Orthorhombic ZrTeO5 from first principles

ZrTeO5 was built from ZrWO5 (Pmn21; itself made from Ta2O5 by substitution) by replacing W by Te.

How was it computed?
We optimised the atoms and lattice with plane-wave PBEsol in VASP, keeping the symmetry. We then ran the hybrid HSE06@PBE (GPAW) and TPSS (VASP) on the result. For comparison we relaxed it with the machine-learned potential PET-OMAD-S.

Computing times, on virtual CPUs of a shared server
Method | k-points | One run
PBEsol (VASP) | 6×6×2 | not given
TPSS (VASP) | 6×6×2 | not given
HSE06@PBE (GPAW) | 4×4×1 | 4.1 min on 4 CPUs
PET-OMAD-S | n/a | under 1 s on 1 CPU
One run is the wall time to compute the 14-atom cell from scratch, at fixed geometry with those k-points, plus any analysis of its bands, orbitals and charges, which differs between methods.

A machine-learned potential finds that this structure, once disturbed, distorts and gains at least 54 meV per atom. Spin-orbit coupling is left out of the properties listed below, though the crystal holds Te.

Where are the atoms?
Orthorhombic, Amm2 (No. 38), with a = 3.868 Å, b = 3.908 Å, c = 13.405 Å
O 2a (0, 0, 0.7092), 2a (0, 0, 0.3214), 2b (1/2, 0, 0.8465), 2b (1/2, 0, 0.1284), 2a (0, 0, 0.9906)
Zr 2a (0, 0, 0.1489)
Te 2a (0, 0, 0.8550)

Zr has 6 O at 1.95 to 2.31 Å; Te has 6 O at 1.82 to 2.01 Å.

What is known of its stability?
At 0 K, PET-OMAD-S finds it unstable, with imaginary vibration at the zone centre (down to 117i cm⁻¹).

What does the calculation predict?
Property | Method and value
Band gap (eV) | PBEsol gives 0.26, HSE06@PBE gives 1.54, TPSS gives 0.45
Formation energy (eV/atom) | PBEsol gives −1.892
Volume per atom (Å³) | PBEsol gives 14.47, PET-OMAD-S gives 15.07

The PBEsol gap is so narrow that the bands may be crossed or inverted. In GPAW, PBEsol gives a band gap of 0.34 eV.